Computed properties of Ge3SiC2 (P3m1)

The starting structure is that of Ge (Fd-3m), with 1/6 of the Ge replaced by Si and 1/3 of the Ge replaced by C in one ordered arrangement.

We optimised the atoms and lattice with plane-wave rVV10 in our DFT code, keeping the symmetry.

Computing times, on virtual CPUs of a shared Intel Xeon (Granite Rapids) server
Method | k-points | One run
rVV10 (our DFT code) | 15×15×4 | 84 s on 1 CPU
r2SCAN+SOC (our DFT code) | 15×15×4 | 8.3 min on 1 CPU
One run is the wall time to compute the 6-atom cell from scratch, at fixed geometry with those k-points, plus any analysis of its bands, orbitals and charges, which differs between methods.

A machine-learned potential finds that this structure, once disturbed, distorts and gains at least 37 meV per atom. The density of states is a broadened average over interpolated bands, and can be 20% or more from the value at the Fermi level itself. The formation energy's elemental references include diamond-cubic C. The geometry comes from the rVV10 functional, which tends to make lattice constants too large, by up to about 3%. The k-mesh alone can make changes of about 3% in the density of states, so its trend here is hardly resolved.

data_Ge3SiC2
_symmetry_space_group_name_H-M 'P3m1'
_symmetry_Int_Tables_number 156
_cell_length_a 3.146
_cell_length_b 3.146
_cell_length_c 11.262
_cell_angle_alpha 90
_cell_angle_beta 90
_cell_angle_gamma 120
loop_
_atom_site_label
_atom_site_fract_x
_atom_site_fract_y
_atom_site_fract_z
C1 0 0 0.9615
C2 0.3333 0.6667 0.7172
Si1 0.6667 0.3333 0.015
Ge1 0.6667 0.3333 0.2397
Ge2 0.3333 0.6667 0.5374
Ge3 0 0 0.7792

Property | rVV10
Formation energy (eV/atom) | 0.343
Volume per atom (Å³) | 16.09
Density of states at E_F (states/eV per atom) | 0.30

It has no band gap in rVV10. Local-orbital LDA in the program CP2K disagrees on the volume per atom, giving 14.53 Å³.

In rVV10 it is unstable against its elements.